Relaxed structures: Mg5Ag6Al

One point defect at a time was put into Mg5Ag6Al: Mg vacancy (site 1 of 3); Mg-on-Ag antisite (next to 6 Ag, 2 Al and 6 Mg); Al-on-Ag antisite (next to 6 Ag, 1 Al and 7 Mg). The perfect cell has 24 atoms. Its lattice was held, and the atoms relaxed.

Mg5Ag6Al (C2/m), relaxed in r2SCAN:
{"group": "C2/m", "cell": {"a": 8.007, "b": 13.973, "c": 4.634, "beta": 125.36}, "sites": [["Ag", "4i", 0.2359, 0.5, 0.2359], ["Ag", "8j", 0.2426, 0.3387, 0.7428], ["Al", "2d", 0, 0.5, 0.5], ["Mg", "2a", 0, 0, 0], ["Mg", "4g", 0, 0.3279, 0], ["Mg", "4h", 0, 0.1659, 0.5]]}

Mg5Ag6Al (C2/m), relaxed in PBEsol:
{"group": "C2/m", "cell": {"a": 7.961, "b": 13.896, "c": 4.607, "beta": 125.36}, "sites": [["Ag", "4i", 0.2349, 0.5, 0.2349], ["Ag", "8j", 0.2421, 0.3389, 0.7422], ["Al", "2d", 0, 0.5, 0.5], ["Mg", "2a", 0, 0, 0], ["Mg", "4g", 0, 0.3273, 0], ["Mg", "4h", 0, 0.1656, 0.5]]}

Mg5Ag6Al (C2/m), relaxed in r2SCAN+D3(BJ)-ATM:
{"group": "C2/m", "cell": {"a": 7.963, "b": 13.908, "c": 4.611, "beta": 125.38}, "sites": [["Ag", "4i", 0.2369, 0.5, 0.2369], ["Ag", "8j", 0.2432, 0.3383, 0.7434], ["Al", "2d", 0, 0.5, 0.5], ["Mg", "2a", 0, 0, 0], ["Mg", "4g", 0, 0.3283, 0], ["Mg", "4h", 0, 0.166, 0.5]]}

A neutral Mg vacancy (site 1 of 3) in Mg5Ag6Al (C2/m), 24-atom cell, relaxed in r2SCAN (doubtful: the result may have an error that comes from the set-up or the analysis):
{"group": "C2/m", "cell": {"a": 8.007, "b": 13.973, "c": 8.007, "beta": 109.28}, "sites": [["Ag", "4i", 0.1212, 0, 0.3629], ["Ag", "4i", 0.1295, 0.5, 0.8846], ["Ag", "8j", 0.1154, 0.1417, 0.8804], ["Ag", "8j", 0.1291, 0.3393, 0.3783], ["Al", "4i", 0.2472, 0.5, 0.2609], ["Mg", "2d", 0, 0.5, 0.5], ["Mg", "4g", 0, 0.3263, 0], ["Mg", "4h", 0, 0.1663, 0.5], ["Mg", "8j", 0.2444, 0.3268, 0.7529]]}

A neutral Mg vacancy (site 1 of 3) in Mg5Ag6Al (C2/m), 24-atom cell, relaxed in PBEsol (doubtful: the result may have an error that comes from the set-up or the analysis):
{"group": "C2/m", "cell": {"a": 7.961, "b": 13.896, "c": 7.961, "beta": 109.28}, "sites": [["Ag", "4i", 0.121, 0, 0.3637], ["Ag", "4i", 0.1287, 0.5, 0.8851], ["Ag", "8j", 0.1149, 0.1409, 0.8805], ["Ag", "8j", 0.1296, 0.3393, 0.3782], ["Al", "4i", 0.2471, 0.5, 0.2604], ["Mg", "2d", 0, 0.5, 0.5], ["Mg", "4g", 0, 0.3256, 0], ["Mg", "4h", 0, 0.167, 0.5], ["Mg", "8j", 0.2446, 0.3275, 0.7535]]}

A neutral Mg vacancy (site 1 of 3) in Mg5Ag6Al (C2/m), 24-atom cell, relaxed in r2SCAN+D3(BJ)-ATM (doubtful: the result may have an error that comes from the set-up or the analysis):
{"group": "C2/m", "cell": {"a": 7.963, "b": 13.908, "c": 7.963, "beta": 109.24}, "sites": [["Ag", "4i", 0.1216, 0, 0.3616], ["Ag", "4i", 0.1306, 0.5, 0.8843], ["Ag", "8j", 0.1153, 0.1422, 0.8804], ["Ag", "8j", 0.1289, 0.3389, 0.3785], ["Al", "4i", 0.247, 0.5, 0.261], ["Mg", "2d", 0, 0.5, 0.5], ["Mg", "4g", 0, 0.3266, 0], ["Mg", "4h", 0, 0.1659, 0.5], ["Mg", "8j", 0.2443, 0.3265, 0.7531]]}

A neutral Mg-on-Ag antisite (next to 6 Ag, 2 Al and 6 Mg) in Mg5Ag6Al (C2/m), 24-atom cell, relaxed in r2SCAN (doubtful: the result may have an error that comes from the set-up or the analysis):
24
Lattice="4.6342 6.5301 0 4.6342 -6.5301 0 -2.3171 -3.265 -6.9866" pbc="T T T"
Ag 2.278 -4.963 -4.799
Ag 2.356 1.595 -4.791
Mg 4.64 -3.27 -4.666
Ag 2.316 -1.581 -4.736
Ag 6.954 -1.592 -4.703
Mg 4.629 -6.528 -4.591
Mg -0.006 -3.219 -4.59
Mg 4.641 -0.048 -4.494
Mg 2.324 -3.313 -2.493
Mg 6.946 -3.263 -2.396
Mg 2.311 0.047 -2.397
Ag 4.637 -4.857 -2.283
Mg 6.957 -0.005 -2.321
Ag 4.633 1.684 -2.25
Ag 0.039 -1.67 -2.195
Ag 4.595 -1.698 -2.188
Al 4.715 -3.334 0
Mg 2.318 -1.695 0
Ag 6.951 -1.735 0
Mg 4.735 0.051 0
Mg 9.168 0.067 0
Ag 2.324 1.617 0
Ag 6.941 1.836 0
Al 4.548 3.223 0

A neutral Mg-on-Ag antisite (next to 6 Ag, 2 Al and 6 Mg) in Mg5Ag6Al (C2/m), 24-atom cell, relaxed in PBEsol (doubtful: the result may have an error that comes from the set-up or the analysis):
24
Lattice="4.6069 6.4922 0 4.6069 -6.4922 0 -2.3035 -3.2461 -6.948" pbc="T T T"
Ag 2.268 -4.94 -4.775
Ag 2.339 1.584 -4.768
Ag 2.304 -1.568 -4.715
Ag 6.912 -1.579 -4.681
Mg 4.603 -6.491 -4.556
Mg 4.612 -3.25 -4.644
Mg -0.005 -3.198 -4.564
Mg 4.613 -0.047 -4.46
Mg 2.31 -3.293 -2.488
Mg 6.906 -3.245 -2.392
Mg 2.298 0.048 -2.384
Ag 4.609 -4.825 -2.267
Mg 6.915 -0.004 -2.304
Ag 0.036 -1.662 -2.18
Ag 4.571 -1.694 -2.173
Ag 4.607 1.678 -2.233
Al 4.693 -3.319 0
Mg 2.305 -1.684 0
Ag 6.909 -1.734 0
Mg 4.712 0.049 0
Mg 9.109 0.067 0
Ag 2.311 1.61 0
Ag 6.899 1.835 0
Al 4.516 3.202 0

A neutral Mg-on-Ag antisite (next to 6 Ag, 2 Al and 6 Mg) in Mg5Ag6Al (C2/m), 24-atom cell, relaxed in r2SCAN+D3(BJ)-ATM (doubtful: the result may have an error that comes from the set-up or the analysis):
24
Lattice="4.6106 6.493 0 4.6106 -6.493 0 -2.3053 -3.2465 -6.954" pbc="T T T"
Ag 2.267 -4.931 -4.77
Ag 2.343 1.59 -4.764
Ag 2.305 -1.577 -4.71
Ag 6.919 -1.586 -4.678
Mg 4.606 -6.491 -4.573
Mg 4.616 -3.251 -4.642
Mg -0.006 -3.202 -4.568
Mg 4.617 -0.046 -4.481
Mg 2.312 -3.293 -2.473
Mg 6.911 -3.245 -2.381
Mg 2.3 0.045 -2.386
Ag 4.614 -4.832 -2.276
Mg 6.921 -0.005 -2.312
Ag 0.038 -1.656 -2.19
Ag 4.572 -1.684 -2.184
Ag 4.61 1.67 -2.244
Al 4.689 -3.313 0
Mg 2.306 -1.68 0
Ag 6.916 -1.719 0
Mg 4.709 0.048 0
Mg 9.124 0.066 0
Ag 2.312 1.603 0
Ag 6.906 1.818 0
Al 4.528 3.206 0

A neutral Al-on-Ag antisite (next to 6 Ag, 1 Al and 7 Mg) in Mg5Ag6Al (C2/m), 24-atom cell, relaxed in r2SCAN (doubtful: the result may have an error that comes from the set-up or the analysis):
24
Lattice="4.6342 6.5301 0 4.6342 -6.5301 0 -2.3171 -3.265 -6.9866" pbc="T T T"
Ag -0.006 -4.987 -6.977
Ag 4.631 -4.988 -6.984
Al 2.319 -0.01 -6.984
Ag -0.041 -1.55 -6.931
Ag 4.661 -1.537 -6.946
Ag 2.326 -5.017 -4.743
Mg 0.039 -3.285 -4.665
Mg 4.6 -3.274 -4.671
Ag 2.322 -1.592 -4.722
Al 6.957 -1.568 -4.75
Ag 2.317 1.64 -4.72
Mg 0.06 0.014 -4.572
Mg 4.585 0.031 -4.58
Mg 2.317 -3.265 -2.393
Mg 2.321 3.246 -2.359
Ag 4.638 -4.851 -2.272
Ag -0.007 -1.696 -2.288
Ag 4.644 -1.66 -2.304
Mg 2.321 -0.003 -2.302
Mg 6.947 0.017 -2.293
Ag 4.632 1.684 -2.258
Al 4.619 -3.233 -0.064
Mg 0.005 -0.036 -0.042
Mg 4.623 0.006 -0.005

A neutral Al-on-Ag antisite (next to 6 Ag, 1 Al and 7 Mg) in Mg5Ag6Al (C2/m), 24-atom cell, relaxed in PBEsol (doubtful: the result may have an error that comes from the set-up or the analysis):
24
Lattice="4.6069 6.4922 0 4.6069 -6.4922 0 -2.3035 -3.2461 -6.948" pbc="T T T"
Ag -0.008 -4.964 -6.941
Ag 4.606 -4.969 -6.942
Ag -0.04 -1.535 -6.891
Ag 4.632 -1.518 -6.906
Al 2.305 -0.011 -6.945
Ag 2.314 -4.997 -4.721
Mg 4.567 -3.259 -4.651
Ag 2.31 -1.578 -4.7
Al 6.915 -1.557 -4.722
Ag 2.301 1.63 -4.698
Mg 0.045 -3.27 -4.643
Mg 0.064 0.014 -4.536
Mg 4.554 0.037 -4.546
Mg 2.305 -3.246 -2.391
Ag 4.61 -4.82 -2.258
Ag -0.007 -1.694 -2.272
Ag 4.618 -1.651 -2.294
Mg 2.307 -0.002 -2.285
Mg 6.907 0.02 -2.269
Mg 2.307 3.223 -2.35
Ag 4.606 1.677 -2.239
Al 4.591 -3.208 -0.074
Mg 0.004 -0.035 -0.046
Mg 4.596 0.004 -0.004

A neutral Al-on-Ag antisite (next to 6 Ag, 1 Al and 7 Mg) in Mg5Ag6Al (C2/m), 24-atom cell, relaxed in r2SCAN+D3(BJ)-ATM (doubtful: the result may have an error that comes from the set-up or the analysis):
24
Lattice="4.6106 6.493 0 4.6106 -6.493 0 -2.3053 -3.2465 -6.954" pbc="T T T"
Ag 4.606 -4.953 -6.951
Al 2.308 -0.009 -6.953
Ag -0.004 -4.952 -6.946
Ag -0.039 -1.549 -6.899
Ag 4.636 -1.535 -6.914
Ag 2.314 -4.983 -4.715
Ag 2.31 -1.586 -4.697
Al 6.921 -1.566 -4.721
Ag 2.305 1.637 -4.694
Mg 0.039 -3.267 -4.642
Mg 4.576 -3.255 -4.647
Mg 0.058 0.014 -4.557
Mg 4.563 0.03 -4.564
Mg 2.304 -3.246 -2.377
Ag 4.614 -4.826 -2.265
Ag -0.008 -1.681 -2.284
Ag 4.622 -1.649 -2.296
Mg 2.31 -0.003 -2.294
Mg 6.911 0.017 -2.284
Ag 4.609 1.67 -2.251
Mg 2.31 3.227 -2.343
Al 4.595 -3.217 -0.06
Mg 0.005 -0.035 -0.042
Mg 4.6 0.005 -0.005
